Relaxed structures: SbGaO2Se

Biaxial strain was applied to SbGaO2Se in the (001) plane. Positive strain is tensile. Indices refer to the conventional cell of the ordered crystal (P4mm). The atoms and the rest of the lattice relaxed, so that the only stress is the imposed one.

SbGaO2Se (P4mm), relaxed in MS2 (VASP):
{"group": "P4mm", "cell": {"a": 3.75, "c": 5.828}, "sites": [["Ga", "1b", 0.5, 0.5, 0.37], ["O", "2c", 0, 0.5, 0.2439], ["Sb", "1a", 0, 0, 0.0211], ["Se", "1b", 0.5, 0.5, 0.7697]]}

SbGaO2Se (P4mm), -1.5% biaxial strain in the (001) plane, relaxed in HSE06 (VASP):
{"group": "P4mm", "cell": {"a": 3.694, "c": 5.893}, "sites": [["Ga", "1b", 0.5, 0.5, 0.3714], ["O", "2c", 0, 0.5, 0.2436], ["Sb", "1a", 0, 0, 0.0227], ["Se", "1b", 0.5, 0.5, 0.7673]]}

SbGaO2Se (P4mm), -1.5% biaxial strain in the (001) plane, relaxed in PBEsol (VASP):
{"group": "P4mm", "cell": {"a": 3.697, "c": 5.87}, "sites": [["Ga", "1b", 0.5, 0.5, 0.3711], ["O", "2c", 0, 0.5, 0.2443], ["Sb", "1a", 0, 0, 0.0188], ["Se", "1b", 0.5, 0.5, 0.7701]]}

SbGaO2Se (P4mm), -1.5% biaxial strain in the (001) plane, relaxed in r2SCAN (VASP):
{"group": "P4mm", "cell": {"a": 3.705, "c": 5.902}, "sites": [["Ga", "1b", 0.5, 0.5, 0.3716], ["O", "2c", 0, 0.5, 0.2439], ["Sb", "1a", 0, 0, 0.0229], ["Se", "1b", 0.5, 0.5, 0.7661]]}

SbGaO2Se (P4mm), -1.5% biaxial strain in the (001) plane, relaxed in PBEsol+D3(BJ) (GPAW):
{"group": "P4mm", "cell": {"a": 3.69, "c": 5.826}, "sites": [["Ga", "1b", 0.5, 0.5, 0.3736], ["O", "2c", 0, 0.5, 0.2417], ["Sb", "1a", 0, 0, 0.0181], ["Se", "1b", 0.5, 0.5, 0.7735]]}

SbGaO2Se (P4mm), -1.5% biaxial strain in the (001) plane, relaxed in MS2 (VASP):
{"group": "P4mm", "cell": {"a": 3.694, "c": 5.903}, "sites": [["Ga", "1b", 0.5, 0.5, 0.3718], ["O", "2c", 0, 0.5, 0.2443], ["Sb", "1a", 0, 0, 0.0214], ["Se", "1b", 0.5, 0.5, 0.7668]]}

SbGaO2Se (P4mm), -0.75% biaxial strain in the (001) plane, relaxed in HSE06 (VASP):
{"group": "P4mm", "cell": {"a": 3.722, "c": 5.857}, "sites": [["Ga", "1b", 0.5, 0.5, 0.3701], ["O", "2c", 0, 0.5, 0.2436], ["Sb", "1a", 0, 0, 0.0226], ["Se", "1b", 0.5, 0.5, 0.7687]]}

SbGaO2Se (P4mm), -0.75% biaxial strain in the (001) plane, relaxed in PBEsol (VASP):
{"group": "P4mm", "cell": {"a": 3.725, "c": 5.831}, "sites": [["Ga", "1b", 0.5, 0.5, 0.3698], ["O", "2c", 0, 0.5, 0.2443], ["Sb", "1a", 0, 0, 0.0186], ["Se", "1b", 0.5, 0.5, 0.7717]]}

SbGaO2Se (P4mm), -0.75% biaxial strain in the (001) plane, relaxed in r2SCAN (VASP):
{"group": "P4mm", "cell": {"a": 3.733, "c": 5.866}, "sites": [["Ga", "1b", 0.5, 0.5, 0.3704], ["O", "2c", 0, 0.5, 0.2439], ["Sb", "1a", 0, 0, 0.0228], ["Se", "1b", 0.5, 0.5, 0.7675]]}

SbGaO2Se (P4mm), -0.75% biaxial strain in the (001) plane, relaxed in PBEsol+D3(BJ) (GPAW):
{"group": "P4mm", "cell": {"a": 3.718, "c": 5.782}, "sites": [["Ga", "1b", 0.5, 0.5, 0.3719], ["O", "2c", 0, 0.5, 0.2419], ["Sb", "1a", 0, 0, 0.0177], ["Se", "1b", 0.5, 0.5, 0.7752]]}

SbGaO2Se (P4mm), -0.75% biaxial strain in the (001) plane, relaxed in MS2 (VASP):
{"group": "P4mm", "cell": {"a": 3.722, "c": 5.862}, "sites": [["Ga", "1b", 0.5, 0.5, 0.3705], ["O", "2c", 0, 0.5, 0.2443], ["Sb", "1a", 0, 0, 0.0211], ["Se", "1b", 0.5, 0.5, 0.7684]]}

SbGaO2Se (P4mm), +0.75% biaxial strain in the (001) plane, relaxed in HSE06 (VASP):
{"group": "P4mm", "cell": {"a": 3.778, "c": 5.788}, "sites": [["Ga", "1b", 0.5, 0.5, 0.3676], ["O", "2c", 0, 0.5, 0.2434], ["Sb", "1a", 0, 0, 0.0229], ["Se", "1b", 0.5, 0.5, 0.7713]]}

SbGaO2Se (P4mm), +0.75% biaxial strain in the (001) plane, relaxed in PBEsol (VASP):
{"group": "P4mm", "cell": {"a": 3.782, "c": 5.755}, "sites": [["Ga", "1b", 0.5, 0.5, 0.3671], ["O", "2c", 0, 0.5, 0.2442], ["Sb", "1a", 0, 0, 0.0184], ["Se", "1b", 0.5, 0.5, 0.7747]]}

SbGaO2Se (P4mm), +0.75% biaxial strain in the (001) plane, relaxed in r2SCAN (VASP):
{"group": "P4mm", "cell": {"a": 3.79, "c": 5.796}, "sites": [["Ga", "1b", 0.5, 0.5, 0.3679], ["O", "2c", 0, 0.5, 0.2438], ["Sb", "1a", 0, 0, 0.023], ["Se", "1b", 0.5, 0.5, 0.7701]]}

SbGaO2Se (P4mm), +0.75% biaxial strain in the (001) plane, relaxed in PBEsol+D3(BJ) (GPAW):
{"group": "P4mm", "cell": {"a": 3.775, "c": 5.699}, "sites": [["Ga", "1b", 0.5, 0.5, 0.3684], ["O", "2c", 0, 0.5, 0.2424], ["Sb", "1a", 0, 0, 0.0171], ["Se", "1b", 0.5, 0.5, 0.7784]]}

SbGaO2Se (P4mm), +0.75% biaxial strain in the (001) plane, relaxed in MS2 (VASP) (doubtful: the pseudopotential, basis or grid may have caused an error):
{"group": "P4mm", "cell": {"a": 3.778, "c": 5.748}, "sites": [["Ga", "1b", 0.5, 0.5, 0.3652], ["O", "2c", 0, 0.5, 0.2453], ["Sb", "1a", 0, 0, 0.0199], ["Se", "1b", 0.5, 0.5, 0.7729]]}

SbGaO2Se (P4mm), +1.5% biaxial strain in the (001) plane, relaxed in HSE06 (VASP):
{"group": "P4mm", "cell": {"a": 3.806, "c": 5.754}, "sites": [["Ga", "1b", 0.5, 0.5, 0.3664], ["O", "2c", 0, 0.5, 0.2433], ["Sb", "1a", 0, 0, 0.0232], ["Se", "1b", 0.5, 0.5, 0.7725]]}

SbGaO2Se (P4mm), +1.5% biaxial strain in the (001) plane, relaxed in PBEsol (VASP):
{"group": "P4mm", "cell": {"a": 3.81, "c": 5.719}, "sites": [["Ga", "1b", 0.5, 0.5, 0.3658], ["O", "2c", 0, 0.5, 0.2441], ["Sb", "1a", 0, 0, 0.0185], ["Se", "1b", 0.5, 0.5, 0.776]]}

SbGaO2Se (P4mm), +1.5% biaxial strain in the (001) plane, relaxed in r2SCAN (VASP):
{"group": "P4mm", "cell": {"a": 3.818, "c": 5.762}, "sites": [["Ga", "1b", 0.5, 0.5, 0.3665], ["O", "2c", 0, 0.5, 0.2438], ["Sb", "1a", 0, 0, 0.0232], ["Se", "1b", 0.5, 0.5, 0.7713]]}

SbGaO2Se (P4mm), +1.5% biaxial strain in the (001) plane, relaxed in PBEsol+D3(BJ) (GPAW):
{"group": "P4mm", "cell": {"a": 3.803, "c": 5.659}, "sites": [["Ga", "1b", 0.5, 0.5, 0.3667], ["O", "2c", 0, 0.5, 0.2426], ["Sb", "1a", 0, 0, 0.0169], ["Se", "1b", 0.5, 0.5, 0.7798]]}

SbGaO2Se (P4mm), +1.5% biaxial strain in the (001) plane, relaxed in MS2 (VASP) (doubtful: the pseudopotential, basis or grid may have caused an error):
{"group": "P4mm", "cell": {"a": 3.806, "c": 5.71}, "sites": [["Ga", "1b", 0.5, 0.5, 0.3644], ["O", "2c", 0, 0.5, 0.245], ["Sb", "1a", 0, 0, 0.0199], ["Se", "1b", 0.5, 0.5, 0.7743]]}

SbGaO2Se (P4mm), +1.5% biaxial strain in the (001) plane, other dimensions held, relaxed in HSE06 (VASP):
{"group": "P4mm", "cell": {"a": 3.806, "c": 5.823}, "sites": [["Ga", "1b", 0.5, 0.5, 0.3675], ["O", "2c", 0, 0.5, 0.2428], ["Sb", "1a", 0, 0, 0.0251], ["Se", "1b", 0.5, 0.5, 0.7702]]}

SbGaO2Se (P4mm), +1.5% biaxial strain in the (001) plane, other dimensions held, relaxed in PBEsol (VASP):
{"group": "P4mm", "cell": {"a": 3.81, "c": 5.792}, "sites": [["Ga", "1b", 0.5, 0.5, 0.3669], ["O", "2c", 0, 0.5, 0.2437], ["Sb", "1a", 0, 0, 0.0206], ["Se", "1b", 0.5, 0.5, 0.7737]]}

SbGaO2Se (P4mm), +1.5% biaxial strain in the (001) plane, other dimensions held, relaxed in r2SCAN (VASP):
{"group": "P4mm", "cell": {"a": 3.818, "c": 5.829}, "sites": [["Ga", "1b", 0.5, 0.5, 0.3676], ["O", "2c", 0, 0.5, 0.2434], ["Sb", "1a", 0, 0, 0.0251], ["Se", "1b", 0.5, 0.5, 0.7691]]}

SbGaO2Se (P4mm), +1.5% biaxial strain in the (001) plane, other dimensions held, relaxed in PBEsol+D3(BJ) (GPAW):
{"group": "P4mm", "cell": {"a": 3.803, "c": 5.74}, "sites": [["Ga", "1b", 0.5, 0.5, 0.368], ["O", "2c", 0, 0.5, 0.2421], ["Sb", "1a", 0, 0, 0.0193], ["Se", "1b", 0.5, 0.5, 0.7771]]}

SbGaO2Se (P4mm), +1.5% biaxial strain in the (001) plane, other dimensions held, relaxed in MS2 (VASP):
{"group": "P4mm", "cell": {"a": 3.806, "c": 5.828}, "sites": [["Ga", "1b", 0.5, 0.5, 0.37], ["O", "2c", 0, 0.5, 0.2427], ["Sb", "1a", 0, 0, 0.0232], ["Se", "1b", 0.5, 0.5, 0.7701]]}
